Orthorhombic Nb7W5 from first principles

This crystal was modelled from Ta7W5 (Cmmm) by replacing Ta by Nb.

Method
r2SCAN: meta-GGA DFT (VASP), gave the structure
PBEsol: plane-wave DFT (Quantum ESPRESSO), relaxed for itself
PET-OMat-S: machine-learned potential, relaxed for itself

Computing times, on virtual CPUs of a shared Intel Xeon server
Method | k-points | One run
r2SCAN (VASP) | 5×5×9 | not given
r2SCAN (GPAW) | 5×5×9 | 15 min on 8 CPUs
PBEsol (Quantum ESPRESSO) | 5×5×9 | not given
PET-OMat-S | n/a | under 1 s on 1 CPU
One run is the wall time to compute the 12-atom cell from scratch, at fixed geometry with those k-points, plus any analysis of its bands, orbitals and charges, which differs between methods.

The density of states is a broadened average over interpolated bands, and can be 20% or more from the value at the Fermi level itself.

Structure
Orthorhombic, Cmmm (No. 65), with a = 6.492 Å, b = 19.492 Å, c = 3.225 Å
Nb 2a (0, 0, 0), 4i (0, 0.1691, 0), 8q (0.256, 0.0839, 1/2)
W 2b (0, 1/2, 0), 4f (1/4, 1/4, 1/2), 4i (0, 0.3308, 0)

Stability
At 0 K, PET-OMat-S finds no imaginary vibration in a supercell of 48 atoms.

Properties
Property | r2SCAN | PBEsol | PET-OMat-S
Formation energy (eV/atom) | −0.034 | −0.042 | −0.016
Volume per atom (Å³) | 17.00 | 16.59 | 17.30
Bulk modulus (GPa) | n/a | n/a | 215
Density of states within 0.4 eV of E_F (states/eV per atom) | 0.82 | 0.81 | n/a

It has no band gap in r2SCAN, and the states at the Fermi level are mainly Nb d and W d.